Tetragonal SrCuSn from first principles

SrCuSn was modelled from CaCuSn (P4/nmm) by replacing Ca by Sr.

Structure relaxed by r2SCAN in our DFT code. Relaxed separately: the hybrid HSE06 (our DFT code).

Computing times, on virtual CPUs of a shared AMD EPYC server
Method | k-points | One run
r2SCAN (our DFT code) | 8×8×5 | 46 s on 1 CPU
r2SCAN+SOC (our DFT code) | 8×8×5 | 90 s on 1 CPU
HSE06 (our DFT code) | 7×7×4 | 60 s on 4 CPUs
HISS+SOC (our DFT code) | 7×7×4 | 3.2 min on 16 CPUs
One run is the wall time to compute the 6-atom cell from scratch, at fixed geometry with those k-points, plus any analysis of its bands, orbitals and charges, which differs between methods.

The plasma energy is the unscreened one, from the bands' slopes on the Fermi surface, which was sampled on a fine grid of its own, and not on the k-mesh. It is not the plasmon's energy, which is shifted by transitions between bands. Among metals that have been measured, Drude fits to optical data mostly come within 10% of such values for simple and noble metals. They are up to about 40% lower for transition metals and their compounds, and lower still for strongly correlated ones. The mean over directions is a root mean square, and can be far from the value in any one direction: here the values in the basal plane and along c differ by a factor of up to 3.4. The resistivity is only the part that phonons cause in a perfect, ordered crystal, by the Boltzmann equation with harmonic phonons and no thermal expansion. In tests, half of 74 compounds measured 1.1 to 2 times r2SCAN's value, or 1.2 to 2.1 times PBEsol's, in part from their defects. A quarter measured more, carbides often several times as much, and a few about a third less than was computed. The mean over directions is the inverse of the mean conductivity, and is near a polycrystal's value. HSE06 tends to make a metal's bands too wide and its moments too large, so a GGA is often nearer to measurement.

{"space_group": "P4/nmm (No. 129, origin choice 1)", "abc_angstrom": [4.638, 4.638, 7.234], "angles": [90, 90, 90], "sites": [["Sr", "2c", 0.5, 0, 0.3124], ["Cu", "2a", 0, 0, 0], ["Sn", "2c", 0, 0.5, 0.1892]]}

Formation energy (eV/atom): r2SCAN gives −0.453, HSE06 gives −0.439
Volume per atom (Å³): r2SCAN gives 25.94, HSE06 gives 26.34
Resistivity from phonons at 300 K (mean over directions), in μΩ cm: r2SCAN gives 30.3
Drude plasma energy (mean over directions), in eV: r2SCAN gives 3.93

It has no band gap in r2SCAN. It has none in HSE06 or HISS+SOC either. Local-orbital LDA in the program SIESTA disagrees on the volume per atom, giving 24.01 Å³.

At 0 K, r2SCAN finds no imaginary vibration in a supercell of 108 atoms.